Crystal record: Au4AgGa (Cmmm)

Au4AgGa was built from Au4CuGa (Cmmm) by replacing Cu by Ag.

Method
Our DFT code relaxed the cell in r2SCAN, with our DFT code's soft PAW datasets, plane waves to 500 eV, Gaussian smearing of 0.1 eV. A copy was also relaxed with the hybrid HSE06 (our DFT code), PBEsol (our DFT code) and the machine-learned potential MACE-MPA-0.

Computing times, on virtual CPUs of a shared Intel Xeon server
Method | k-points | One run
r2SCAN (our DFT code) | 10×10×9 | 2.5 min on 1 CPU
r2SCAN (GPAW) | 10×10×9 | not given
PBEsol (our DFT code) | 10×10×9 | 1.8 min on 1 CPU
r2SCAN+rVV10 (our DFT code) | 10×10×9 | 1.7 min on 1 CPU
MS-PBEl (VASP) | 10×10×9 | not given
HSE06 (our DFT code) | 8×8×7 | 63 s on 8 CPUs
HSE12 (our DFT code) | 8×8×7 | 58 s on 8 CPUs
MACE-MPA-0 | n/a | under 1 s on 1 CPU
One run is the wall time to compute the 6-atom cell from scratch, at fixed geometry with those k-points, plus any analysis of its bands, orbitals and charges, which differs between methods.

HSE06 tends to make a metal's bands too wide and its moments too large, so a GGA is often nearer to measurement. The density of states is a broadened average over interpolated bands, and can be 20% or more from the value at the Fermi level itself.

Structure
Orthorhombic, Cmmm (No. 65), with a = 4.103 Å, b = 11.968 Å, c = 4.201 Å
Ag 2a (0, 0, 0)
Ga 2c (0, 1/2, 1/2)
Au 4i (0, 0.3352, 0), 4j (0, 0.1589, 1/2)

Stability
At 0 K, PBEsol finds no imaginary vibration at the zone centre.

Properties
Property | r2SCAN | HSE06 | PBEsol | MACE-MPA-0
Formation energy (eV/atom) | −0.051 | −0.069 | −0.077 | −0.068
Volume per atom (Å³) | 17.19 | 17.27 | 16.71 | 17.76
Bulk modulus (GPa) | 131 | 125 | 148 | 107
Density of states at E_F (states/eV per atom) | 0.30 | 0.25 | 0.31 | n/a
Shear modulus (GPa) | 18 | n/a | 23 | 13
Debye temperature from elasticity (K) | 143 | n/a | 158 | 119
Highest phonon at Γ (cm⁻¹) | n/a | 152 | 162 | 142

It has no band gap in r2SCAN. It has none in HSE06 or HSE12 either.